Computed properties of Na2HfSeO6 (R-3)

Na2HfSeO6 was built from Na2TiTeO6 (R-3) by replacing Ti by Hf, then replacing Te by Se.

Structure relaxed by HSE06 in our DFT code. Relaxed separately: r2SCAN (our DFT code) and the hybrid HISS+SOC (our DFT code).

Computing times, on virtual CPUs of a shared AMD EPYC server
Method | k-points | One run
HSE06 (our DFT code) | 5×5×5 | 63 s on 2 CPUs
r2SCAN (our DFT code) | 5×5×5 | 35 s on 1 CPU
SCAN (GPAW) | 5×5×5 | not given
HISS+SOC (our DFT code) | 3×3×3 | 2.1 min on 2 CPUs
RPA@r2SCAN (VASP) | n/a | not given
One run is the wall time to compute the 10-atom cell from scratch, at fixed geometry with those k-points, plus any analysis of its bands, orbitals and charges, which differs between methods. Semilocal runs correct the energies, forces and stresses of HISS+SOC (our DFT code) for a coarse k-mesh, and a single run's time leaves them out. The RPA's time for a cell covers about twenty starts of its program, on the primitive cell and several k-meshes, which count as one run.

HISS is a doubly range-separated hybrid on PBE, with exact exchange only at middle range.

The crystal is trigonal (R-3). Its primitive cell in fractional coordinates:
a, b, c = 5.357, 5.357, 5.357 Å; α, β, γ = 59.95°, 59.95°, 59.95°
O 0.2134 0.324 0.7292
O 0.7866 0.676 0.2708
O 0.324 0.7292 0.2134
O 0.676 0.2708 0.7866
O 0.7292 0.2134 0.324
O 0.2708 0.7866 0.676
Na 0.7489 0.7489 0.7489
Na 0.2511 0.2511 0.2511
Hf 0 0 0
Se 0.5 0.5 0.5

Na has 3 O at 2.39 Å; Hf has 6 O at 2.06 Å; Se has 6 O at 1.78 Å.

At 0 K, HSE06 finds no imaginary vibration at the zone centre. The RPA's numerical error is about 5 meV per atom in a crystal with a clear gap and 15 in one without, or at times three times that, so it doesn't resolve smaller differences. In RPA@r2SCAN (VASP), at the HSE06 geometry, this crystal's formation energy from the elements is −2.018 eV/atom.

Property | Method and value
Band gap (eV) | HSE06 gives 4.02, r2SCAN gives 2.61, HISS+SOC gives 5.25
Formation energy (eV/atom) | HSE06 gives −1.843, r2SCAN gives −1.982
Volume per atom (Å³) | HSE06 gives 10.86, r2SCAN gives 10.89, HISS+SOC gives 10.69
Bulk modulus (GPa) | HISS+SOC gives 174
Harmonic-mean electron mass (m_e) | r2SCAN gives 0.516, HISS+SOC gives 0.481
Harmonic-mean hole mass (m_e) | r2SCAN gives 2.77, HISS+SOC gives 2.21

In HSE06 the gap is indirect. MS1 in the program VASP has no result, as its relaxation didn't settle in 14 steps.